Relaxed structures: SrCrO4

In SrCrO4, one Cr atom in 4 was replaced by V, Mo or W. All runs used one cell of 24 atoms, in which the atoms and the lattice relaxed.

SrCrO4 (I41/a), relaxed in PBEsol:
{"group": "I4_1/a", "origin": 2, "cell": {"a": 5.16, "c": 12.266}, "sites": [["Cr", "4b", 0, 0.25, 0.625], ["O", "16f", 0.108, 0.4915, 0.7], ["Sr", "4a", 0, 0.25, 0.125]]}

SrCrO4 (I41/a), relaxed in r2SCAN:
{"group": "I4_1/a", "origin": 2, "cell": {"a": 5.189, "c": 12.324}, "sites": [["Cr", "4b", 0, 0.25, 0.625], ["O", "16f", 0.1067, 0.4899, 0.6995], ["Sr", "4a", 0, 0.25, 0.125]]}

SrCrO4 (I41/a), relaxed in r2SCAN+rVV10:
{"group": "I4_1/a", "origin": 2, "cell": {"a": 5.163, "c": 12.254}, "sites": [["Cr", "4b", 0, 0.25, 0.625], ["O", "16f", 0.1076, 0.4907, 0.6999], ["Sr", "4a", 0, 0.25, 0.125]]}

V substituting for Cr in SrCrO4 (I41/a), 1 in 4, spin-polarized, relaxed in HSE06:
24
Lattice="-2.6107 -2.6114 -6.1817 2.6107 2.6114 -6.1817 5.224 -5.2254 0" pbc="T T T"
O 3.924 -4.645 -10.188
O 1.385 -0.565 -10.179
Sr 5.223 -2.613 -9.253
Cr 2.611 -0.001 -9.265
O 3.197 -6.536 -8.373
O 2.029 -3.913 -8.373
O 3.172 -1.226 -8.352
O 2.05 1.225 -8.352
O 4.635 -3.985 -7.094
O 0.523 -1.222 -7.087
Cr 5.215 -5.203 -6.182
Sr -2.568 -2.599 -6.181
Sr 2.569 -2.625 -6.181
Cr 5.232 -0.023 -6.182
O 3.986 -0.588 -5.295
O 1.237 0.586 -5.295
O 4 -5.751 -5.249
O 1.226 -4.698 -5.249
O 3.912 -3.193 -4.006
O 1.227 -2.048 -3.997
V 5.223 -2.613 -3.098
Sr 2.611 -0.001 -3.111
O 3.201 -3.853 -0.913
O 2.089 -1.39 -0.905

V substituting for Cr in SrCrO4 (I41/a), 1 in 4, spin-polarized, relaxed in PBEsol:
24
Lattice="-2.5912 -2.591 -6.1157 2.5912 2.591 -6.1157 5.1823 -5.182 0" pbc="T T T"
O 3.906 -4.593 -10.106
O 1.359 -0.578 -10.094
Sr 5.182 -2.591 -9.164
Cr 2.591 0 -9.167
O 3.183 -6.496 -8.255
O 1.999 -3.868 -8.255
O 3.166 -1.232 -8.24
O 2.017 1.232 -8.24
O 4.596 -3.929 -7.037
O 0.542 -1.232 -7.033
Cr 5.183 -5.158 -6.116
Sr -2.562 -2.562 -6.115
Sr 2.562 -2.62 -6.115
Cr 5.182 -0.024 -6.116
O 3.958 -5.717 -5.169
O 1.224 -4.647 -5.169
O 3.921 -0.593 -5.223
O 1.261 0.593 -5.223
O 3.867 -3.18 -3.991
O 1.232 -2.013 -3.978
V 5.182 -2.591 -3.065
Sr 2.591 0 -3.067
O 3.177 -3.844 -0.921
O 2.049 -1.359 -0.917

V substituting for Cr in SrCrO4 (I41/a), 1 in 4, spin-polarized, relaxed in r2SCAN:
24
Lattice="-2.6075 -2.6064 -6.1461 2.6075 2.6064 -6.1461 5.2152 -5.2131 0" pbc="T T T"
O 3.926 -4.628 -10.149
O 1.377 -0.576 -10.133
Sr 5.215 -2.607 -9.204
Cr 2.608 0 -9.208
O 3.197 -6.53 -8.309
O 2.018 -3.896 -8.309
O 3.181 -1.231 -8.285
O 2.034 1.231 -8.285
O 4.622 -3.963 -7.065
O 0.532 -1.231 -7.063
Cr 5.21 -5.19 -6.146
Sr -2.57 -2.587 -6.146
Sr 2.57 -2.626 -6.146
Cr 5.22 -0.024 -6.146
O 3.96 -0.591 -5.257
O 1.255 0.591 -5.257
O 3.989 -5.747 -5.2
O 1.227 -4.679 -5.2
O 3.897 -3.192 -4.003
O 1.231 -2.03 -3.987
V 5.215 -2.607 -3.083
Sr 2.608 0 -3.089
O 3.201 -3.857 -0.919
O 2.076 -1.376 -0.917

V substituting for Cr in SrCrO4 (I41/a), 1 in 4, spin-polarized, relaxed in r2SCAN+rVV10:
24
Lattice="-2.5931 -2.593 -6.1133 2.5931 2.593 -6.1133 5.1869 -5.1867 0" pbc="T T T"
O 3.91 -4.6 -10.1
O 1.366 -0.581 -10.086
Sr 5.187 -2.594 -9.152
Cr 2.593 0 -9.161
O 3.184 -6.501 -8.26
O 2.003 -3.872 -8.26
O 3.17 -1.227 -8.235
O 2.016 1.227 -8.235
O 4.588 -3.938 -7.031
O 0.532 -1.228 -7.032
Cr 5.181 -5.162 -6.114
Sr -2.552 -2.575 -6.111
Sr 2.552 -2.611 -6.111
Cr 5.193 -0.025 -6.114
O 3.964 -5.722 -5.165
O 1.223 -4.651 -5.165
O 3.933 -0.594 -5.226
O 1.253 0.594 -5.226
O 3.87 -3.18 -3.987
O 1.227 -2.013 -3.973
V 5.187 -2.594 -3.066
Sr 2.593 0 -3.074
O 3.192 -3.842 -0.918
O 2.062 -1.365 -0.919

Mo substituting for Cr in SrCrO4 (I41/a), 1 in 4, relaxed in HSE06:
24
Lattice="-2.6309 -2.6305 -6.1469 2.6309 2.6305 -6.1469 5.2648 -5.264 0" pbc="T T T"
O 3.977 -4.661 -10.179
O 1.413 -0.59 -10.124
Sr 0.001 -2.631 -9.207
Cr 2.632 -0.001 -9.216
O 3.239 -6.608 -8.272
O 2.028 -3.918 -8.272
O 3.219 -1.218 -8.307
O 2.045 1.217 -8.307
O 4.665 -4.058 -7.085
O 0.578 -1.224 -7.034
Cr 0.018 -5.265 -6.147
Cr 5.248 -5.261 -6.147
Sr -2.604 -2.655 -6.146
Sr 2.605 -2.607 -6.146
O 4.022 -5.84 -5.252
O 1.244 -4.686 -5.252
O 4.076 -0.604 -5.217
O 1.187 0.602 -5.217
O 3.92 -3.235 -4.032
O 1.219 -2.042 -3.977
Sr 2.633 -5.263 -3.087
Mo 5.264 -2.633 -3.078
O 3.233 -3.838 -0.938
O 2.055 -1.408 -0.887

Mo substituting for Cr in SrCrO4 (I41/a), 1 in 4, relaxed in PBEsol:
24
Lattice="-2.6132 -2.6124 -6.0816 2.6132 2.6124 -6.0816 5.2287 -5.2269 0" pbc="T T T"
O 3.964 -4.607 -10.089
O 1.389 -0.609 -10.037
Sr 0.001 -2.613 -9.113
Cr 2.614 -0.001 -9.117
O 3.237 -6.576 -8.166
O 1.992 -3.876 -8.166
O 3.22 -1.224 -8.197
O 2.007 1.223 -8.197
O 4.605 -4.015 -7.031
O 0.593 -1.229 -6.981
Cr 0.022 -5.228 -6.082
Cr 5.208 -5.225 -6.082
Sr 2.59 -2.585 -6.081
Sr 2.638 2.584 -6.081
O 3.975 -5.824 -5.177
O 1.255 -4.629 -5.177
O 4.039 -0.621 -5.138
O 1.188 0.62 -5.138
O 3.879 -3.234 -4.008
O 1.225 -2.005 -3.955
Sr 2.615 -5.226 -3.05
Mo 5.228 -2.614 -3.045
O 3.238 -3.826 -0.95
O 2.022 -1.384 -0.9

Mo substituting for Cr in SrCrO4 (I41/a), 1 in 4, relaxed in r2SCAN:
24
Lattice="-2.628 -2.6271 -6.1126 2.628 2.6271 -6.1126 5.2582 -5.2563 0" pbc="T T T"
O 3.979 -4.64 -10.135
O 1.405 -0.605 -10.081
Sr 0.001 -2.628 -9.159
Cr 2.629 -0.001 -9.164
O 3.248 -6.606 -8.214
O 2.011 -3.905 -8.214
O 3.231 -1.224 -8.245
O 2.026 1.222 -8.245
O 4.639 -4.044 -7.059
O 0.588 -1.229 -7.012
Cr 0.022 -5.257 -6.113
Cr 5.238 -5.255 -6.113
Sr 2.603 -2.598 -6.112
Sr 2.654 2.597 -6.112
O 4.006 -5.85 -5.209
O 1.253 -4.662 -5.209
O 4.067 -0.616 -5.172
O 1.19 0.614 -5.172
O 3.908 -3.244 -4.023
O 1.224 -2.023 -3.969
Sr 2.63 -5.256 -3.066
Mo 5.258 -2.629 -3.061
O 3.248 -3.841 -0.946
O 2.041 -1.399 -0.899

Mo substituting for Cr in SrCrO4 (I41/a), 1 in 4, relaxed in r2SCAN+rVV10:
24
Lattice="-2.6145 -2.6132 -6.0783 2.6145 2.6132 -6.0783 5.2307 -5.228 0" pbc="T T T"
O 3.963 -4.609 -10.083
O 1.395 -0.611 -10.031
Sr 0 -2.614 -9.11
Cr 2.615 0 -9.113
O 3.237 -6.576 -8.162
O 1.994 -3.879 -8.162
O 3.224 -1.219 -8.193
O 2.006 1.218 -8.193
O 4.604 -4.018 -7.023
O 0.59 -1.224 -6.979
Cr 0.024 -5.229 -6.078
Cr 5.208 -5.227 -6.078
Sr 2.59 -2.581 -6.078
Sr 2.64 2.58 -6.078
O 3.98 -5.828 -5.175
O 1.252 -4.628 -5.175
O 4.046 -0.619 -5.136
O 1.184 0.618 -5.136
O 3.883 -3.233 -4.005
O 1.22 -2.004 -3.953
Sr 2.616 -5.228 -3.047
Mo 5.23 -2.614 -3.044
O 3.242 -3.824 -0.945
O 2.026 -1.39 -0.901

W substituting for Cr in SrCrO4 (I41/a), 1 in 4, relaxed in HSE06:
24
Lattice="-2.6358 -2.6355 -6.1373 2.6358 2.6355 -6.1373 5.2757 -5.2749 0" pbc="T T T"
O 3.993 -4.661 -10.175
O 1.42 -0.596 -10.108
Sr 0.001 -2.636 -9.186
Cr 2.637 -0.001 -9.201
O 3.229 -1.217 -8.292
O 2.045 1.215 -8.292
O 3.255 -6.629 -8.249
O 2.023 -3.919 -8.249
O 4.669 -4.075 -7.083
O 0.586 -1.222 -7.019
Cr 0.02 -5.275 -6.137
Cr 5.257 -5.272 -6.137
Sr -2.607 -2.662 -6.136
Sr 2.609 -2.611 -6.136
O 4.032 -5.857 -5.247
O 1.246 -4.691 -5.247
O 4.095 -0.614 -5.202
O 1.179 0.612 -5.202
O 3.92 -3.251 -4.037
O 1.218 -2.042 -3.971
Sr 2.639 -5.274 -3.088
W 5.275 -2.638 -3.074
O 3.244 -3.837 -0.945
O 2.052 -1.415 -0.882

W substituting for Cr in SrCrO4 (I41/a), 1 in 4, relaxed in PBEsol:
24
Lattice="-2.6179 -2.6169 -6.0714 2.6179 2.6169 -6.0714 5.2387 -5.2368 0" pbc="T T T"
O 3.977 -4.607 -10.082
O 1.396 -0.615 -10.021
Sr 0.001 -2.618 -9.093
Cr 2.619 -0.001 -9.102
O 3.231 -1.222 -8.182
O 2.007 1.221 -8.182
O 3.252 -6.594 -8.144
O 1.988 -3.878 -8.144
O 4.608 -4.031 -7.028
O 0.601 -1.227 -6.966
Cr 0.024 -5.237 -6.071
Cr 5.216 -5.235 -6.071
Sr 2.594 -2.588 -6.071
Sr 2.644 2.587 -6.071
O 3.983 -5.84 -5.171
O 1.257 -4.632 -5.171
O 4.059 -0.632 -5.122
O 1.178 0.63 -5.122
O 3.881 -3.248 -4.011
O 1.224 -2.003 -3.949
Sr 2.62 -5.236 -3.05
W 5.238 -2.619 -3.041
O 3.251 -3.824 -0.957
O 2.018 -1.391 -0.895

W substituting for Cr in SrCrO4 (I41/a), 1 in 4, relaxed in r2SCAN:
24
Lattice="-2.6322 -2.6311 -6.104 2.6322 2.6311 -6.104 5.2669 -5.2648 0" pbc="T T T"
O 3.99 -4.641 -10.13
O 1.411 -0.61 -10.068
Cr 2.633 -0.001 -9.151
Sr 0.001 -2.632 -9.141
O 3.261 -6.621 -8.194
O 2.008 -3.908 -8.194
O 3.24 -1.222 -8.233
O 2.025 1.221 -8.233
O 4.642 -4.058 -7.056
O 0.596 -1.227 -6.999
Cr 0.023 -5.265 -6.104
Cr 5.245 -5.263 -6.104
Sr 2.607 -2.601 -6.103
Sr 2.658 2.6 -6.103
O 4.014 -5.864 -5.204
O 1.254 -4.664 -5.204
O 4.084 -0.624 -5.158
O 1.182 0.622 -5.158
O 3.91 -3.257 -4.026
O 1.223 -2.022 -3.964
Sr 2.634 -5.264 -3.066
W 5.266 -2.633 -3.057
O 3.258 -3.839 -0.952
O 2.038 -1.406 -0.895

W substituting for Cr in SrCrO4 (I41/a), 1 in 4, relaxed in r2SCAN+rVV10:
24
Lattice="-2.6187 -2.6172 -6.069 2.6187 2.6172 -6.069 5.2394 -5.2363 0" pbc="T T T"
O 3.974 -4.609 -10.077
O 1.401 -0.616 -10.016
Sr 0 -2.618 -9.091
Cr 2.619 0 -9.099
O 3.233 -1.217 -8.18
O 2.006 1.216 -8.18
O 3.25 -6.59 -8.141
O 1.99 -3.882 -8.141
O 4.607 -4.032 -7.02
O 0.598 -1.222 -6.966
Cr 0.025 -5.236 -6.069
Cr 5.215 -5.235 -6.069
Sr 2.594 -2.584 -6.068
Sr 2.644 2.583 -6.068
O 3.988 -5.841 -5.169
O 1.253 -4.63 -5.169
O 4.063 -0.627 -5.122
O 1.176 0.626 -5.122
O 3.885 -3.246 -4.008
O 1.219 -2.003 -3.947
Sr 2.62 -5.236 -3.047
W 5.239 -2.619 -3.039
O 3.252 -3.823 -0.951
O 2.022 -1.396 -0.897
